Crystal record: TlInS2 (R3m)

The starting structure is a calculated one from the Alexandria database (agm005113970).

VASP relaxed the cell in r2SCAN, with PBE PAW potentials (S, In_d, Tl_d), a 450 eV cutoff, Gaussian smearing of 0.02 eV. That geometry also served for the hybrid HSE06 (VASP). A copy was also relaxed with PBEsol (VASP).

Computing times, on virtual CPUs of a shared Intel Xeon server
Method | k-points | One run
r2SCAN (VASP) | 9×9×9 | 2.5 min on 1 CPU
PBEsol (VASP) | 9×9×9 | 48 s on 1 CPU
MGGAC (VASP) | 9×9×9 | 1.8 min on 1 CPU
SCAN (VASP) | 9×9×9 | 3.3 min on 1 CPU
TPSSh (VASP) | 5×5×5 | 92 s on 16 CPUs
HSE06 (VASP) | 5×5×5 | 1.9 min on 16 CPUs
One run is the wall time to compute the 4-atom cell from scratch, at fixed geometry with those k-points, plus any analysis of its bands, orbitals and charges, which differs between methods.

Spin-orbit coupling is left out of the properties listed below, though the crystal holds Tl. The formation energy's elemental references include the S8 molecule. The thermal expansion is from quasi-harmonic theory to first order, for the perfect crystal. Against 74 measured crystals, r2SCAN's mean coefficient was typically 10% off, and one time in ten 30% or more. PBEsol's was no worse, at 9% and 21%. The phonons were computed in supercells, with k-meshes of their own. The learned potential's expansion is only a rough guide: typically 10% off PBEsol's, and at times a third or more.

The crystal is trigonal (R3m). Its primitive cell in POSCAR format:
TlInS2
1.0
-1.9283 3.3399 0
1.9283 3.3399 0
-1.9283 -1.1133 -7.5261
S In Tl
2 1 1
Direct
0.4329 0.1342 0.7013
0.2275 0.545 0.3176
0.8308 0.3384 0.5075
0 0 0

Band gap (eV): r2SCAN gives 1.15, HSE06 gives 1.43, PBEsol gives 0.68
Formation energy (eV/atom): r2SCAN gives −0.699, PBEsol gives −0.542
Volume per atom (Å³): r2SCAN gives 24.24, PBEsol gives 23.39
Mean linear thermal expansion coefficient at 300 K (10⁻⁶/K): r2SCAN gives 19.1, PBEsol gives 18.1

In r2SCAN the gap is indirect; the valence edge is mainly S p.

A sample of this composition has been made, with a cell that fits P63/mmc (Range et al., 1974).

At 0 K, r2SCAN finds no imaginary vibration at the zone centre.